Relaxed structures: Ti4N5

In Ti4N5, one Ti atom in 16 was replaced by V or W. All runs used one cell of 36 atoms, in which the atoms and the lattice relaxed.

V substituting for Ti in Ti4N5 (I4/m), 1 in 16, relaxed in r2SCAN:
36
Lattice="0.0019 -6.6546 4.1253 -6.6516 0.0019 4.1253 0.0019 -6.6546 -4.1253" pbc="T T T"
N -2.078 -7.374 -2.061
N -0.727 -4.56 -2.069
Ti -0.741 -11.284 0
N -1.234 -9.268 0
N -4.06 -7.868 0
Ti -1.907 -7.333 0
N -6.585 -6.614 0
V -4.944 -6.018 0
N -2.538 -5.423 0
Ti -0.66 -4.747 0
N -1.231 -2.597 0
Ti -4.04 -7.989 2.027
N -4.561 -5.952 2.036
Ti -2.63 -5.245 2.028
Ti -5.206 -4.031 2.006
N -3.32 -3.345 2.039
Ti -1.404 -2.633 2.045
Ti -2.628 -11.9 2.097
Ti -5.204 -10.686 2.12
N -3.318 -9.999 2.087
Ti -1.402 -9.288 2.08
N -5.92 -8.748 2.057
N -2.078 -7.374 2.061
N -0.727 -4.56 2.069
Ti -4.042 -1.334 2.098
N -5.421 -10.707 4.125
Ti -5.926 -8.581 4.125
N -4.025 -7.882 4.125
Ti -2.004 -7.354 4.125
N -6.628 -6.651 4.125
Ti -4.724 -5.957 4.125
N -2.601 -5.42 4.125
N -5.401 -4.034 4.125
Ti -5.916 -2.077 4.125
N -5.92 -8.748 6.194
N -4.561 -5.952 6.215

V substituting for Ti in Ti4N5 (I4/m), 1 in 16, relaxed in PBEsol:
36
Lattice="0.0006 -6.5918 4.1098 -6.583 0.0006 4.1098 0.0006 -6.5918 -4.1098" pbc="T T T"
N -2.043 -7.289 -2.055
N -0.703 -4.535 -2.06
Ti -0.716 -11.204 0
N -1.238 -9.187 0
N -4.003 -7.806 0
Ti -1.905 -7.266 0
N -6.518 -6.562 0
V -4.828 -5.942 0
N -2.563 -5.352 0
Ti -0.668 -4.684 0
N -1.237 -2.589 0
N -5.875 -8.647 2.049
Ti -3.988 -7.942 2.035
N -4.535 -5.904 2.029
Ti -2.607 -5.208 2.03
Ti -5.185 -3.997 2.018
N -3.29 -3.303 2.04
Ti -1.378 -2.606 2.045
Ti -2.606 -11.799 2.08
Ti -5.184 -10.589 2.091
N -3.289 -9.894 2.07
Ti -1.378 -9.198 2.065
N -2.043 -7.289 2.055
N -0.703 -4.535 2.06
Ti -3.989 -1.35 2.075
N -5.341 -10.604 4.11
Ti -5.875 -8.506 4.11
N -3.979 -7.828 4.11
Ti -1.952 -7.281 4.11
N -6.57 -6.591 4.11
Ti -4.663 -5.9 4.11
N -2.592 -5.351 4.11
N -5.339 -3.991 4.11
Ti -5.864 -2.01 4.11
N -5.875 -8.647 6.17
N -4.535 -5.904 6.191

W substituting for Ti in Ti4N5 (I4/m), 1 in 16, relaxed in r2SCAN:
36
Lattice="0.0122 -6.6733 4.1408 -6.6415 0.0122 4.1408 0.0122 -6.6733 -4.1408" pbc="T T T"
N -2.059 -7.383 -2.073
N -0.713 -4.569 -2.075
Ti -0.749 -11.272 0
N -1.222 -9.289 0
N -4.021 -7.911 0
Ti -1.875 -7.359 0
N -6.586 -6.627 0
W -4.851 -5.989 0
N -2.594 -5.431 0
Ti -0.679 -4.757 0
N -1.225 -2.61 0
Ti -5.229 -4.034 2.036
Ti -1.383 -2.627 2.045
Ti -2.598 -11.934 2.079
Ti -5.217 -10.707 2.105
N -3.301 -10.008 2.09
Ti -1.371 -9.3 2.096
N -5.901 -8.755 2.058
Ti -3.993 -8.077 2.063
N -2.059 -7.383 2.073
N -4.555 -5.971 2.063
Ti -2.61 -5.26 2.062
N -0.713 -4.569 2.075
N -3.313 -3.335 2.051
Ti -4.005 -1.403 2.078
N -5.388 -10.679 4.141
Ti -5.904 -8.6 4.141
N -4.002 -7.908 4.141
Ti -1.962 -7.368 4.141
N -6.622 -6.654 4.141
Ti -4.702 -5.961 4.141
N -2.603 -5.418 4.141
N -5.393 -4.036 4.141
Ti -5.897 -2.096 4.141
N -5.901 -8.755 6.224
N -4.555 -5.971 6.218

W substituting for Ti in Ti4N5 (I4/m), 1 in 16, relaxed in PBEsol:
36
Lattice="0.0093 -6.6115 4.1254 -6.5818 0.0093 4.1254 0.0093 -6.6115 -4.1254" pbc="T T T"
N -2.033 -7.306 -2.066
N -0.693 -4.543 -2.067
Ti -0.718 -11.211 0
N -1.227 -9.213 0
N -3.97 -7.86 0
Ti -1.878 -7.297 0
N -6.533 -6.577 0
N 0.01 -6.606 0
W -4.741 -5.917 0
N -2.606 -5.365 0
Ti -0.685 -4.699 0
N -1.234 -2.602 0
Ti -1.366 -2.606 2.047
Ti -2.582 -11.831 2.059
Ti -5.195 -10.607 2.075
N -3.276 -9.917 2.074
Ti -1.357 -9.218 2.078
N -5.865 -8.658 2.052
Ti -3.959 -8.003 2.066
N -2.033 -7.306 2.066
N -4.538 -5.926 2.061
Ti -2.592 -5.219 2.066
N -0.693 -4.543 2.067
Ti -5.204 -3.995 2.051
N -3.285 -3.306 2.051
Ti -3.969 -1.392 2.06
N -5.317 -10.576 4.125
Ti -5.863 -8.531 4.125
N -3.966 -7.854 4.125
Ti -1.922 -7.299 4.125
Ti -4.654 -5.907 4.125
N -2.592 -5.357 4.125
N -5.339 -3.99 4.125
Ti -5.86 -2.026 4.125
N -5.865 -8.658 6.198
N -4.538 -5.926 6.189
